Relaxed structures: Mg2Hg2ZnTe5

In Mg2Hg2ZnTe5, every Te atom was replaced by S or Se. Each began in the structure of Mg2Hg2ZnTe5, and the atoms and the lattice relaxed within its symmetry.

Mg2Hg2ZnTe5 (R3m), relaxed in PBEsol (our DFT code):
{"group": "R3m", "cell": {"a": 4.528, "c": 55.224}, "sites": [["Hg", "3a", 0, 0, 0.4018], ["Hg", "3a", 0, 0, 0.599], ["Mg", "3a", 0, 0, 0.001], ["Mg", "3a", 0, 0, 0.1981], ["Te", "3a", 0, 0, 0.1474], ["Te", "3a", 0, 0, 0.3508], ["Te", "3a", 0, 0, 0.548], ["Te", "3a", 0, 0, 0.7529], ["Te", "3a", 0, 0, 0.9504], ["Zn", "3a", 0, 0, 0.8005]]}

Mg2Hg2ZnTe5 (R3m), relaxed in r2SCAN+D4 (our DFT code):
{"group": "R3m", "cell": {"a": 4.541, "c": 55.4}, "sites": [["Hg", "3a", 0, 0, 0.4012], ["Hg", "3a", 0, 0, 0.5984], ["Mg", "3a", 0, 0, 0.8017], ["Mg", "3a", 0, 0, 0.999], ["Te", "3a", 0, 0, 0.0494], ["Te", "3a", 0, 0, 0.247], ["Te", "3a", 0, 0, 0.4522], ["Te", "3a", 0, 0, 0.6495], ["Te", "3a", 0, 0, 0.8523], ["Zn", "3a", 0, 0, 0.1994]]}

Mg2Hg2ZnTe5 (R3m), relaxed in BLYP+D3 (SIESTA):
{"group": "R3m", "cell": {"a": 4.533, "c": 55.314}, "sites": [["Hg", "3a", 0, 0, 0.4015], ["Hg", "3a", 0, 0, 0.5989], ["Mg", "3a", 0, 0, 0.0008], ["Mg", "3a", 0, 0, 0.198], ["Te", "3a", 0, 0, 0.1479], ["Te", "3a", 0, 0, 0.3502], ["Te", "3a", 0, 0, 0.5476], ["Te", "3a", 0, 0, 0.7531], ["Te", "3a", 0, 0, 0.9508], ["Zn", "3a", 0, 0, 0.8012]]}

Mg2Hg2ZnS5 (R3m), relaxed in PBEsol (our DFT code):
{"group": "R3m", "cell": {"a": 4.023, "c": 49.066}, "sites": [["Hg", "3a", 0, 0, 0.4018], ["Hg", "3a", 0, 0, 0.5987], ["Mg", "3a", 0, 0, 0.802], ["Mg", "3a", 0, 0, 0.9988], ["S", "3a", 0, 0, 0.0487], ["S", "3a", 0, 0, 0.2458], ["S", "3a", 0, 0, 0.4532], ["S", "3a", 0, 0, 0.6502], ["S", "3a", 0, 0, 0.8521], ["Zn", "3a", 0, 0, 0.1987]]}

Mg2Hg2ZnS5 (R3m), relaxed in r2SCAN+D4 (our DFT code):
{"group": "R3m", "cell": {"a": 4.025, "c": 49.309}, "sites": [["Hg", "3a", 0, 0, 0.4021], ["Hg", "3a", 0, 0, 0.599], ["Mg", "3a", 0, 0, 0.8021], ["Mg", "3a", 0, 0, 0.9989], ["S", "3a", 0, 0, 0.0483], ["S", "3a", 0, 0, 0.2455], ["S", "3a", 0, 0, 0.4535], ["S", "3a", 0, 0, 0.6504], ["S", "3a", 0, 0, 0.8517], ["Zn", "3a", 0, 0, 0.1986]]}

Mg2Hg2ZnSe5 (R3m), relaxed in PBEsol (our DFT code):
{"group": "R3m", "cell": {"a": 4.22, "c": 51.373}, "sites": [["Hg", "3a", 0, 0, 0.4016], ["Hg", "3a", 0, 0, 0.5986], ["Mg", "3a", 0, 0, 0.8019], ["Mg", "3a", 0, 0, 0.9988], ["Se", "3a", 0, 0, 0.049], ["Se", "3a", 0, 0, 0.2462], ["Se", "3a", 0, 0, 0.453], ["Se", "3a", 0, 0, 0.65], ["Se", "3a", 0, 0, 0.8522], ["Zn", "3a", 0, 0, 0.1988]]}

Mg2Hg2ZnSe5 (R3m), relaxed in r2SCAN+D4 (our DFT code):
{"group": "R3m", "cell": {"a": 4.221, "c": 51.551}, "sites": [["Hg", "3a", 0, 0, 0.4018], ["Hg", "3a", 0, 0, 0.5988], ["Mg", "3a", 0, 0, 0.8018], ["Mg", "3a", 0, 0, 0.9988], ["Se", "3a", 0, 0, 0.0486], ["Se", "3a", 0, 0, 0.246], ["Se", "3a", 0, 0, 0.4532], ["Se", "3a", 0, 0, 0.6503], ["Se", "3a", 0, 0, 0.8518], ["Zn", "3a", 0, 0, 0.1987]]}

Mg2Hg2ZnSe5 (R3m), relaxed in BLYP+D3 (SIESTA):
{"group": "R3m", "cell": {"a": 4.232, "c": 50.973}, "sites": [["Hg", "3a", 0, 0, 0.4013], ["Hg", "3a", 0, 0, 0.5986], ["Mg", "3a", 0, 0, 0.0012], ["Mg", "3a", 0, 0, 0.1984], ["Se", "3a", 0, 0, 0.1481], ["Se", "3a", 0, 0, 0.3489], ["Se", "3a", 0, 0, 0.5463], ["Se", "3a", 0, 0, 0.7538], ["Se", "3a", 0, 0, 0.9513], ["Zn", "3a", 0, 0, 0.802]]}
